Relaxed structures: Mg2Ge

The amount of Rh in Mg2Ge was varied, by putting it in place of one Mg atom in cells of 48, 24 and 12 atoms. In each cell the atoms and the lattice relaxed.

Rh substituting for Mg in Mg2Ge (Fm-3m), 3.12% Rh, spin-polarized, relaxed in r2SCAN (our DFT code):
{"group": "I-43m", "cell": {"a": 12.691}, "sites": [["Ge", "8c", 0.1221, 0.1221, 0.1221], ["Ge", "24g", 0.1244, 0.1244, 0.6259], ["Mg", "6b", 0, 0, 0.5], ["Mg", "8c", 0.25, 0.25, 0.25], ["Mg", "12d", 0, 0.25, 0.5], ["Mg", "12e", 0, 0, 0.2415], ["Mg", "24g", 0.0006, 0.2499, 0.2499], ["Rh", "2a", 0, 0, 0]]}

Rh substituting for Mg in Mg2Ge (Fm-3m), 3.12% Rh, spin-polarized, relaxed in PBEsol (our DFT code):
{"group": "I-43m", "cell": {"a": 12.679}, "sites": [["Ge", "8c", 0.1208, 0.1208, 0.1208], ["Ge", "24g", 0.1244, 0.1244, 0.626], ["Mg", "6b", 0, 0, 0.5], ["Mg", "8c", 0.2492, 0.2492, 0.2492], ["Mg", "12d", 0, 0.25, 0.5], ["Mg", "12e", 0, 0, 0.2415], ["Mg", "24g", 0.0008, 0.2496, 0.2496], ["Rh", "2a", 0, 0, 0]]}

Rh substituting for Mg in Mg2Ge (Fm-3m), 3.12% Rh, spin-polarized, relaxed in GAM (VASP):
{"group": "I-43m", "cell": {"a": 12.994}, "sites": [["Ge", "8c", 0.1207, 0.1207, 0.1207], ["Ge", "24g", 0.1234, 0.1234, 0.6275], ["Mg", "6b", 0, 0, 0.5], ["Mg", "8c", 0.2481, 0.2481, 0.2481], ["Mg", "12d", 0, 0.25, 0.5], ["Mg", "12e", 0, 0, 0.2402], ["Mg", "24g", 0.0034, 0.2503, 0.2503], ["Rh", "2a", 0, 0, 0]]}

Rh substituting for Mg in Mg2Ge (Fm-3m), 6.25% Rh, spin-polarized, relaxed in r2SCAN (our DFT code):
{"group": "F-43m", "cell": {"a": 12.636}, "sites": [["Ge", "16e", 0.1201, 0.1201, 0.1201], ["Ge", "16e", 0.1245, 0.1245, 0.6245], ["Mg", "4b", 0, 0, 0.5], ["Mg", "4c", 0.25, 0.25, 0.25], ["Mg", "4d", 0.25, 0.25, 0.75], ["Mg", "24f", 0, 0, 0.2454], ["Mg", "24g", 0.0006, 0.25, 0.75], ["Rh", "4a", 0, 0, 0]]}

Rh substituting for Mg in Mg2Ge (Fm-3m), 6.25% Rh, spin-polarized, relaxed in PBEsol (our DFT code):
{"group": "F-43m", "cell": {"a": 12.621}, "sites": [["Ge", "16e", 0.119, 0.119, 0.119], ["Ge", "16e", 0.1244, 0.1244, 0.6244], ["Mg", "4b", 0, 0, 0.5], ["Mg", "4c", 0.25, 0.25, 0.25], ["Mg", "4d", 0.25, 0.25, 0.75], ["Mg", "24f", 0, 0, 0.2459], ["Mg", "24g", 0, 0.25, 0.75], ["Rh", "4a", 0, 0, 0]]}

Rh substituting for Mg in Mg2Ge (Fm-3m), 6.25% Rh, spin-polarized, relaxed in GAM (VASP):
{"group": "F-43m", "cell": {"a": 12.94}, "sites": [["Ge", "16e", 0.1155, 0.1155, 0.1155], ["Ge", "16e", 0.1253, 0.1253, 0.6253], ["Mg", "4b", 0, 0, 0.5], ["Mg", "4c", 0.25, 0.25, 0.25], ["Mg", "4d", 0.25, 0.25, 0.75], ["Mg", "24f", 0, 0, 0.2505], ["Mg", "24g", 0.0045, 0.25, 0.25], ["Rh", "4a", 0, 0, 0]]}

Rh substituting for Mg in Mg2Ge (Fm-3m), 12.5% Rh, relaxed in r2SCAN (our DFT code):
{"group": "P-43m", "cell": {"a": 6.275}, "sites": [["Ge", "4e", 0.2616, 0.2616, 0.2616], ["Mg", "1a", 0, 0, 0], ["Mg", "3c", 0, 0.5, 0.5], ["Mg", "3d", 0, 0, 0.5], ["Rh", "1b", 0.5, 0.5, 0.5]]}

Rh substituting for Mg in Mg2Ge (Fm-3m), 12.5% Rh, relaxed in PBEsol (our DFT code):
{"group": "P-43m", "cell": {"a": 6.267}, "sites": [["Ge", "4e", 0.2638, 0.2638, 0.2638], ["Mg", "1a", 0, 0, 0], ["Mg", "3c", 0, 0.5, 0.5], ["Mg", "3d", 0, 0, 0.5], ["Rh", "1b", 0.5, 0.5, 0.5]]}

Rh substituting for Mg in Mg2Ge (Fm-3m), 12.5% Rh, relaxed in WC (GPAW):
{"group": "P-43m", "cell": {"a": 6.279}, "sites": [["Ge", "4e", 0.2634, 0.2634, 0.2634], ["Mg", "1a", 0, 0, 0], ["Mg", "3c", 0, 0.5, 0.5], ["Mg", "3d", 0, 0, 0.5], ["Rh", "1b", 0.5, 0.5, 0.5]]}

Rh substituting for Mg in Mg2Ge (Fm-3m), 12.5% Rh, relaxed in GAM (VASP):
{"group": "P-43m", "cell": {"a": 6.436}, "sites": [["Ge", "4e", 0.2679, 0.2679, 0.2679], ["Mg", "1a", 0, 0, 0], ["Mg", "3c", 0, 0.5, 0.5], ["Mg", "3d", 0, 0, 0.5], ["Rh", "1b", 0.5, 0.5, 0.5]]}

Rh substituting for Mg in Mg2Ge (Fm-3m), 12.5% Rh, relaxed in SCAN (GPAW):
{"group": "P-43m", "cell": {"a": 6.275}, "sites": [["Ge", "4e", 0.2648, 0.2648, 0.2648], ["Mg", "1a", 0, 0, 0], ["Mg", "3c", 0, 0.5, 0.5], ["Mg", "3d", 0, 0, 0.5], ["Rh", "1b", 0.5, 0.5, 0.5]]}

Rh substituting for Mg in Mg2Ge (Fm-3m), 12.5% Rh, relaxed in rev-vdW-DF2 (CP2K):
{"group": "P-43m", "cell": {"a": 6.42}, "sites": [["Ge", "4e", 0.2661, 0.2661, 0.2661], ["Mg", "1a", 0, 0, 0], ["Mg", "3c", 0, 0.5, 0.5], ["Mg", "3d", 0, 0, 0.5], ["Rh", "1b", 0.5, 0.5, 0.5]]}
